TiRhCu (C2/c)

The starting structure is a calculated one from the Alexandria database (agm005622617).

Method
The geometry is from r2SCAN (our DFT code, 500 eV cutoff) under symmetry constraints. Values from the hybrid HSE06 (our DFT code), PBEsol (our DFT code) and the machine-learned potential MACE-MPA-0 follow a separate relaxation.

Computing times, on virtual CPUs of a shared AMD EPYC server
Method | k-points | One run
r2SCAN (our DFT code) | 9×9×8 | 92 s on 1 CPU
PBEsol (our DFT code) | 9×9×8 | 53 s on 1 CPU
r2SCAN+D3(BJ)-ATM (our DFT code) | 9×9×8 | 50 s on 1 CPU
rMS-RPBEl (VASP) | 9×9×8 | not given
HSE06 (our DFT code) | 7×7×7 | 52 s on 4 CPUs
MACE-MPA-0 | n/a | under 1 s on 1 CPU
One run is the wall time to compute the 6-atom cell from scratch, at fixed geometry with those k-points, plus any analysis of its bands, orbitals and charges, which differs between methods.

HSE06 tends to make a metal's bands too wide and its moments too large, so a GGA is often nearer to measurement. The density of states is a broadened average over interpolated bands, and can be 20% or more from the value at the Fermi level itself.

Structure
The crystal is monoclinic (C2/c). Its primitive cell in POSCAR format:
TiRhCu
1.0
0.851 -2.2029 -3.9386
0.851 -2.2029 3.9386
-4.7851 0.0058 0
Ti Cu Rh
2 2 2
Direct
0.8832 0.1168 0.75
0.1168 0.8832 0.25
0.5512 0.4488 0.75
0.4488 0.5512 0.25
0.2146 0.7854 0.75
0.7854 0.2146 0.25

Properties
Property | Method and value
Formation energy (eV/atom) | r2SCAN gives −0.510, HSE06 gives −0.589, PBEsol gives −0.473, MACE-MPA-0 gives −0.472
Volume per atom (Å³) | r2SCAN gives 13.83, HSE06 gives 13.84, PBEsol gives 13.59, MACE-MPA-0 gives 14.12
Bulk modulus (GPa) | HSE06 gives 188, PBEsol gives 194, MACE-MPA-0 gives 172
Density of states at E_F (states/eV per atom) | r2SCAN gives 0.45, HSE06 gives 0.30, PBEsol gives 0.50
Shear modulus (GPa) | HSE06 gives 53, PBEsol gives 46, MACE-MPA-0 gives 43
Debye temperature from elasticity (K) | HSE06 gives 346, PBEsol gives 324, MACE-MPA-0 gives 316

It has no band gap in r2SCAN. It has none in HSE06 either.

Stability
At 0 K, r2SCAN finds no imaginary vibration at the zone centre.